Relaxed structures: LiPd2Ge

A uniaxial stress strained LiPd2Ge along [001]. Positive strain is tensile. Indices refer to the conventional cell of the ordered crystal (Fm-3m). The atoms and the rest of the lattice relaxed, so that the only stress is the imposed one.

LiPd2Ge (Fm-3m), -1% uniaxial strain along [001], relaxed in PBEsol (our DFT code):
{"group": "I4/mmm", "cell": {"a": 4.256, "c": 5.928}, "sites": [["Ge", "2a", 0, 0, 0], ["Li", "2b", 0, 0, 0.5], ["Pd", "4d", 0, 0.5, 0.25]]}

LiPd2Ge (Fm-3m), -1% uniaxial strain along [001], relaxed in PBE (VASP):
{"group": "I4/mmm", "cell": {"a": 4.322, "c": 6.021}, "sites": [["Ge", "2a", 0, 0, 0], ["Li", "2b", 0, 0, 0.5], ["Pd", "4d", 0, 0.5, 0.25]]}

LiPd2Ge (Fm-3m), -2% uniaxial strain along [001], relaxed in PBEsol (our DFT code):
{"group": "I4/mmm", "cell": {"a": 4.278, "c": 5.868}, "sites": [["Ge", "2a", 0, 0, 0], ["Li", "2b", 0, 0, 0.5], ["Pd", "4d", 0, 0.5, 0.25]]}

LiPd2Ge (Fm-3m), -2% uniaxial strain along [001], relaxed in PBE (VASP):
{"group": "I4/mmm", "cell": {"a": 4.343, "c": 5.96}, "sites": [["Ge", "2a", 0, 0, 0], ["Li", "2b", 0, 0, 0.5], ["Pd", "4d", 0, 0.5, 0.25]]}

LiPd2Ge (Fm-3m), -3% uniaxial strain along [001], relaxed in PBEsol (our DFT code):
{"group": "I4/mmm", "cell": {"a": 4.299, "c": 5.808}, "sites": [["Ge", "2a", 0, 0, 0], ["Li", "2b", 0, 0, 0.5], ["Pd", "4d", 0, 0.5, 0.25]]}

LiPd2Ge (Fm-3m), -3% uniaxial strain along [001], relaxed in PBE (VASP):
{"group": "I4/mmm", "cell": {"a": 4.365, "c": 5.9}, "sites": [["Ge", "2a", 0, 0, 0], ["Li", "2b", 0, 0, 0.5], ["Pd", "4d", 0, 0.5, 0.25]]}

LiPd2Ge (Fm-3m), -3% uniaxial strain along [001], other dimensions held, relaxed in PBEsol (our DFT code):
{"group": "I4/mmm", "cell": {"a": 4.234, "c": 5.808}, "sites": [["Ge", "2a", 0, 0, 0], ["Li", "2b", 0, 0, 0.5], ["Pd", "4d", 0, 0.5, 0.25]]}

LiPd2Ge (Fm-3m), -3% uniaxial strain along [001], other dimensions held, relaxed in PBE (VASP):
{"group": "I4/mmm", "cell": {"a": 4.301, "c": 5.9}, "sites": [["Ge", "2a", 0, 0, 0], ["Li", "2b", 0, 0, 0.5], ["Pd", "4d", 0, 0.5, 0.25]]}
